Relaxed structures: DyAl2

In DyAl2, every Dy atom was replaced by Sc or La. Each began in the structure of DyAl2, and the atoms and the lattice relaxed within its symmetry.

DyAl2 (Fd-3m), spin-polarized, relaxed in PBEsol:
{"group": "Fd-3m", "origin": 2, "cell": {"a": 7.791}, "sites": [["Al", "16c", 0, 0, 0], ["Dy", "8b", 0.125, 0.125, 0.625]]}

ScAl2 (Fd-3m), held on the lattice of DyAl2, relaxed in PBEsol (doubtful):
{"group": "Fd-3m", "origin": 2, "cell": {"a": 7.791}, "sites": [["Al", "16c", 0, 0, 0], ["Sc", "8b", 0.125, 0.125, 0.625]]}
